Relaxed structures: TiMoMn2

In TiMoMn2, every Mn atom was replaced by Cr, Co, Hf or Re. Each began in the structure of TiMoMn2, and the atoms and the lattice relaxed within its symmetry.

TiMoRe2 (Fm-3m), relaxed in PBE:
{"group": "Fm-3m", "cell": {"a": 6.249}, "sites": [["Mo", "4a", 0, 0, 0], ["Re", "8c", 0.25, 0.25, 0.25], ["Ti", "4b", 0, 0, 0.5]]}

TiMoRe2 (Fm-3m), held on the lattice of TiMoMn2, relaxed in PBE:
{"group": "Fm-3m", "cell": {"a": 5.95}, "sites": [["Mo", "4a", 0, 0, 0], ["Re", "8c", 0.25, 0.25, 0.25], ["Ti", "4b", 0, 0, 0.5]]}
